Relaxed structures: GeSi3O8

In GeSi3O8, one Si atom in 12 (site 2 of 3) was replaced by Ga or In. All runs used one cell of 48 atoms, in which the atoms and the lattice relaxed.

Ga substituting for Si (site 2 of 3) in GeSi3O8 (Pmmm), 1 in 12, relaxed in PBEsol (VASP):
{"group": "Fmmm", "cell": {"a": 11.008, "b": 12.087, "c": 12.109}, "sites": [["Ga", "4a", 0, 0, 0], ["Ge", "16o", 0.1259, 0.2491, 0], ["O", "8i", 0, 0, 0.1627], ["O", "8i", 0, 0, 0.3503], ["O", "16j", 0.25, 0.25, 0.1037], ["O", "16m", 0, 0.2478, 0.102], ["O", "16n", 0.2493, 0, 0.3453], ["O", "16o", 0.1237, 0.0935, 0.5], ["O", "16o", 0.1368, 0.097, 0], ["O", "32p", 0.1249, 0.1535, 0.2514], ["Si", "4b", 0, 0, 0.5], ["Si", "8c", 0, 0.25, 0.25], ["Si", "8f", 0.25, 0.25, 0.25], ["Si", "8g", 0.248, 0, 0.5], ["Si", "16n", 0.1247, 0, 0.252]]}

In substituting for Si (site 2 of 3) in GeSi3O8 (Pmmm), 1 in 12, relaxed in PBEsol (VASP):
{"group": "Fmmm", "cell": {"a": 11.102, "b": 12.124, "c": 12.207}, "sites": [["Ge", "16o", 0.1268, 0.2496, 0.5], ["In", "4a", 0, 0, 0], ["O", "8i", 0, 0, 0.1702], ["O", "8i", 0, 0, 0.3533], ["O", "16j", 0.25, 0.25, 0.1045], ["O", "16m", 0, 0.2447, 0.1011], ["O", "16n", 0.249, 0, 0.3449], ["O", "16o", 0.1218, 0.0935, 0.5], ["O", "16o", 0.1479, 0.1002, 0], ["O", "32p", 0.1247, 0.1538, 0.2526], ["Si", "4b", 0, 0, 0.5], ["Si", "8c", 0, 0.25, 0.25], ["Si", "8f", 0.25, 0.25, 0.25], ["Si", "8g", 0.2439, 0, 0.5], ["Si", "16n", 0.125, 0, 0.2552]]}
